Relaxed structures: Ga2S2Te

In Ga2S2Te, one Te atom in 6 was replaced by As, Se or I. All runs used one cell of 30 atoms, in which the atoms and the lattice relaxed.

As substituting for Te in Ga2S2Te (I41md), 1 in 6, spin-polarized, relaxed in r2SCAN:
30
Lattice="0 7.1147 0 7.0886 0 0 -3.5443 -3.5573 -15.3896" pbc="T T T"
Ga 3.544 -1.978 -15.385
Ga 3.544 1.978 -15.385
Te 0 0 -14.454
S 3.544 -1.715 -13.103
S 3.544 1.715 -13.103
Ga -1.971 0 -12.827
Ga 1.971 0 -12.827
Te 0 3.557 -11.894
S -1.711 0 -10.545
S 1.711 0 -10.545
Ga 0 -1.589 -10.259
Ga 0 1.589 -10.259
As 3.544 3.557 -9.23
S 0 1.861 -7.988
S 0 5.254 -7.988
Ga -1.626 3.557 -7.716
Ga 1.626 3.557 -7.716
Te 3.544 0 -6.734
S 1.825 3.557 -5.406
S 5.263 3.557 -5.406
Ga 3.544 1.995 -5.119
Ga 3.544 5.119 -5.119
Te 0 0 -4.191
S 3.544 1.713 -2.841
S 3.544 5.402 -2.841
Ga 1.968 0 -2.561
Ga 5.12 0 -2.561
Te 0 3.557 -1.617
S 1.71 0 -0.279
S 5.378 0 -0.279

As substituting for Te in Ga2S2Te (I41md), 1 in 6, spin-polarized, relaxed in PBEsol:
30
Lattice="0 7.0356 0 7.016 0 0 -3.508 -3.5178 -15.2034" pbc="T T T"
Ga 3.508 -1.951 -15.198
Ga 3.508 1.951 -15.198
Te 0 0 -14.328
S 3.508 -1.723 -12.918
S 3.508 1.723 -12.918
Ga -1.946 0 -12.672
Ga 1.946 0 -12.672
Te 0 3.518 -11.803
S -1.719 0 -10.392
S 1.719 0 -10.392
Ga 0 -1.578 -10.135
Ga 0 1.578 -10.135
As 3.508 3.518 -9.166
S 0 -1.818 -7.865
S 0 1.818 -7.865
Ga -1.621 3.518 -7.625
Ga 1.621 3.518 -7.625
Te 3.508 0 -6.701
S 1.779 3.518 -5.316
S 5.237 3.518 -5.316
Ga 3.508 1.97 -5.057
Ga 3.508 5.066 -5.057
Te 0 0 -4.192
S 3.508 1.72 -2.78
S 3.508 5.316 -2.78
Ga 1.942 0 -2.532
Ga 5.074 0 -2.532
Te 0 3.518 -1.646
S 1.718 0 -0.251
S 5.298 0 -0.251

As substituting for Te in Ga2S2Te (I41md), 1 in 6, spin-polarized, relaxed in r2SCAN+rVV10:
30
Lattice="0 7.0523 0 7.031 0 0 -3.5155 -3.5262 -15.2269" pbc="T T T"
Ga 3.516 -1.958 -15.221
Ga 3.516 1.958 -15.221
Te 0 0 -14.336
S 3.516 -1.719 -12.945
S 3.516 1.719 -12.945
Ga -1.953 0 -12.69
Ga 1.953 0 -12.69
Te 0 3.526 -11.805
S -1.715 0 -10.414
S 1.715 0 -10.414
Ga 0 -1.578 -10.15
Ga 0 1.578 -10.15
As 3.516 3.526 -9.167
S 0 1.828 -7.885
S 0 5.225 -7.885
Ga -1.617 3.526 -7.636
Ga 1.617 3.526 -7.636
Te 3.516 0 -6.701
S 1.793 3.526 -5.333
S 5.238 3.526 -5.333
Ga 3.516 1.975 -5.065
Ga 3.516 5.078 -5.065
Te 0 0 -4.184
S 3.516 1.715 -2.793
S 3.516 5.337 -2.793
Ga 1.949 0 -2.535
Ga 5.082 0 -2.535
Te 0 3.526 -1.635
S 1.713 0 -0.259
S 5.318 0 -0.259

Se substituting for Te in Ga2S2Te (I41md), 1 in 6, relaxed in r2SCAN:
30
Lattice="0 7.1353 0 7.0634 0 0 -3.5317 -3.5677 -15.4025" pbc="T T T"
Ga 3.532 -1.984 -15.399
Ga 3.532 1.984 -15.399
Te 0 0 -14.479
S 3.532 -1.719 -13.119
S 3.532 1.719 -13.119
Ga -1.963 0 -12.844
Ga 1.963 0 -12.844
Te 0 3.568 -11.913
S -1.706 0 -10.562
S 1.706 0 -10.562
Ga 0 -1.59 -10.293
Ga 0 1.59 -10.293
Se 3.532 3.568 -9.083
S 0 1.873 -8.013
S 0 5.262 -8.013
Ga -1.606 3.568 -7.699
Ga 1.606 3.568 -7.699
Te 3.532 0 -6.743
S 1.823 3.568 -5.414
S 5.24 3.568 -5.414
Ga 3.532 1.985 -5.125
Ga 3.532 5.151 -5.125
Te 0 0 -4.205
S 3.532 1.717 -2.846
S 3.532 5.418 -2.846
Ga 1.96 0 -2.567
Ga 5.104 0 -2.567
Te 0 3.568 -1.614
S 1.707 0 -0.286
S 5.357 0 -0.286

Se substituting for Te in Ga2S2Te (I41md), 1 in 6, relaxed in PBEsol:
30
Lattice="0 7.063 0 6.9967 0 0 -3.4983 -3.5315 -15.2254" pbc="T T T"
Te 0 0 -14.366
S 3.498 -1.726 -12.946
S 3.498 1.726 -12.946
Ga -1.938 0 -12.703
Ga 1.938 0 -12.703
Te 0 3.532 -11.833
S -1.712 0 -10.422
S 1.712 0 -10.422
Ga 0 -1.581 -10.181
Ga 0 1.581 -10.181
Se 3.498 3.532 -9.01
S 0 -1.83 -7.9
S 0 1.83 -7.9
Ga -1.592 3.532 -7.603
Ga 1.592 3.532 -7.603
Te 3.498 0 -6.706
S 1.78 3.532 -5.321
S 5.216 3.532 -5.321
Ga 3.498 1.96 -5.063
Ga 3.498 5.103 -5.063
Te 0 0 -4.205
S 3.498 1.725 -2.785
S 3.498 5.338 -2.785
Ga 1.935 0 -2.539
Ga 5.061 0 -2.539
Te 0 3.532 -1.644
S 1.714 0 -0.259
S 5.282 0 -0.259
Ga 0 1.573 0.001
Ga 0 5.49 0.001

Se substituting for Te in Ga2S2Te (I41md), 1 in 6, relaxed in r2SCAN+rVV10:
30
Lattice="0 7.0751 0 7.0074 0 0 -3.5037 -3.5376 -15.2356" pbc="T T T"
Ga 3.504 -1.965 -15.23
Ga 3.504 1.965 -15.23
Te 0 0 -14.357
S 3.504 -1.722 -12.956
S 3.504 1.722 -12.956
Ga -1.945 0 -12.704
Ga 1.945 0 -12.704
Te 0 3.538 -11.822
S -1.709 0 -10.429
S 1.709 0 -10.429
Ga 0 -1.579 -10.182
Ga 0 1.579 -10.182
Se 3.504 3.538 -9.021
S 0 1.84 -7.909
S 0 5.235 -7.909
Ga -1.595 3.538 -7.618
Ga 1.595 3.538 -7.618
Te 3.504 0 -6.708
S 1.792 3.538 -5.34
S 5.215 3.538 -5.34
Ga 3.504 1.965 -5.071
Ga 3.504 5.11 -5.071
Te 0 0 -4.195
S 3.504 1.72 -2.798
S 3.504 5.355 -2.798
Ga 1.941 0 -2.539
Ga 5.066 0 -2.539
Te 0 3.538 -1.632
S 1.71 0 -0.264
S 5.298 0 -0.264

I substituting for Te in Ga2S2Te (I41md), 1 in 6, relaxed in r2SCAN:
30
Lattice="0 7.1305 0 7.3517 0 0 -3.6758 -3.5653 -15.1848" pbc="T T T"
Te 0 0 -14.23
S 3.676 -1.693 -12.926
S 3.676 1.693 -12.926
Ga -2.054 0 -12.661
Ga 2.054 0 -12.661
Te 0 3.565 -11.697
S -1.738 0 -10.381
S 1.738 0 -10.381
Ga 0 -1.563 -10.104
Ga 0 1.563 -10.104
I 3.676 3.565 -9.101
S 0 -1.755 -7.808
S 0 1.755 -7.808
Ga -1.473 3.565 -7.598
Ga 1.473 3.565 -7.598
Te 3.676 0 -6.709
S 1.958 3.565 -5.343
S 5.394 3.565 -5.343
Ga 3.676 1.986 -5.096
Ga 3.676 5.144 -5.096
Te 0 0 -4.119
S 3.676 1.693 -2.818
S 3.676 5.437 -2.818
Ga 2.055 0 -2.55
Ga 5.297 0 -2.55
Te 0 3.565 -1.644
S 1.724 0 -0.273
S 5.628 0 -0.273
Ga 0 1.58 -0.023
Ga 0 5.55 -0.023

I substituting for Te in Ga2S2Te (I41md), 1 in 6, relaxed in PBEsol:
30
Lattice="0 7.0535 0 7.2763 0 0 -3.6382 -3.5268 -15.0055" pbc="T T T"
Te 0 0 -14.102
S 3.638 -1.699 -12.754
S 3.638 1.699 -12.754
Ga -2.03 0 -12.512
Ga 2.03 0 -12.512
Te 0 3.527 -11.609
S -1.747 0 -10.232
S 1.747 0 -10.232
Ga 0 -1.55 -9.988
Ga 0 1.55 -9.988
I 3.638 3.527 -9.038
S 0 -1.708 -7.691
S 0 1.708 -7.691
Ga -1.462 3.527 -7.505
Ga 1.462 3.527 -7.505
Te 3.638 0 -6.678
S 1.912 3.527 -5.25
S 5.364 3.527 -5.25
Ga 3.638 1.958 -5.035
Ga 3.638 5.096 -5.035
Te 0 0 -4.116
S 3.638 1.7 -2.759
S 3.638 5.353 -2.759
Ga 2.03 0 -2.521
Ga 5.247 0 -2.521
Te 0 3.527 -1.682
S 1.73 0 -0.245
S 5.546 0 -0.245
Ga 0 1.57 -0.03
Ga 0 5.483 -0.03

I substituting for Te in Ga2S2Te (I41md), 1 in 6, relaxed in r2SCAN+rVV10:
30
Lattice="0 7.0673 0 7.2808 0 0 -3.6404 -3.5336 -15.0268" pbc="T T T"
Te 0 0 -14.117
S 3.64 -1.697 -12.773
S 3.64 1.697 -12.773
Ga -2.031 0 -12.528
Ga 2.031 0 -12.528
Te 0 3.534 -11.611
S -1.743 0 -10.254
S 1.743 0 -10.254
Ga 0 -1.552 -9.998
Ga 0 1.552 -9.998
I 3.64 3.534 -9.057
S 0 -1.723 -7.708
S 0 1.723 -7.708
Ga -1.464 3.534 -7.52
Ga 1.464 3.534 -7.52
Te 3.64 0 -6.676
S 1.919 3.534 -5.27
S 5.362 3.534 -5.27
Ga 3.64 1.965 -5.042
Ga 3.64 5.103 -5.042
Te 0 0 -4.112
S 3.64 1.697 -2.771
S 3.64 5.37 -2.771
Ga 2.033 0 -2.522
Ga 5.248 0 -2.522
Te 0 3.534 -1.663
S 1.727 0 -0.251
S 5.553 0 -0.251
Ga 0 1.569 -0.022
Ga 0 5.498 -0.022
